Computed properties of Sr3Al2O6 (R-3c)

This crystal was modelled from Sr3B2O6 (R-3c) by replacing B by Al.

The geometry is from r2SCAN (VASP, 520 eV cutoff) under symmetry constraints. Single-point runs followed with the hybrid HSE06 (VASP). Values from PBEsol (VASP) and the machine-learned potential MACE-MPA-0 follow a separate relaxation.

Computing times, on virtual CPUs of a shared Intel Xeon server
Method | k-points | One run
r2SCAN (VASP) | 3×3×3 | 3.3 min on 2 CPUs
PBEsol (VASP) | 3×3×3 | 3.1 min on 1 CPU
MS1 (VASP) | 3×3×3 | 3.6 min on 2 CPUs
DD-r2SCANH (VASP) | 2×2×2 | 2 min on 16 CPUs
HSE06 (VASP) | 2×2×2 | 1.9 min on 16 CPUs
MACE-MPA-0 | n/a | under 1 s on 1 CPU
One run is the wall time to compute the 22-atom cell from scratch, at fixed geometry with those k-points, plus any analysis of its bands, orbitals and charges, which differs between methods. One run of DD-r2SCANH (VASP) leaves out the run for its permittivity.

The crystal is trigonal, R-3c (No. 167, hexagonal axes), with a = 9.761 Å, c = 12.241 Å. Its sites are Al 12c (0, 0, 0.1187); O 36f (0.1832, 0.0212, 0.1120); Sr 18e (0, 0.3586, 1/4).

At 0 K, PBEsol finds no imaginary vibration at the zone centre.

Property | Method and value
Band gap (eV) | r2SCAN gives 3.27, HSE06 gives 4.22, PBEsol gives 2.60
Formation energy (eV/atom) | r2SCAN gives −3.023, PBEsol gives −2.812, MACE-MPA-0 gives −2.893
Volume per atom (Å³) | r2SCAN gives 15.30, PBEsol gives 15.01, MACE-MPA-0 gives 15.67
Bulk modulus (GPa) | r2SCAN gives 75, PBEsol gives 74, MACE-MPA-0 gives 67
Harmonic-mean electron mass (m_e) | r2SCAN gives 0.452, PBEsol gives 0.412
Long-wavelength refractive index | PBEsol gives 1.91
Shear modulus (GPa) | r2SCAN gives 22, PBEsol gives 21, MACE-MPA-0 gives 22
Debye temperature from elasticity (K) | r2SCAN gives 315, PBEsol gives 308, MACE-MPA-0 gives 318
Highest TO phonon at Γ (cm⁻¹) | PBEsol gives 891, MACE-MPA-0 gives 860

In r2SCAN the gap is nearly direct; the valence edge is mainly O p. The hybrid DD-r2SCANH in the program VASP disagrees on the band gap, giving 5.57 eV.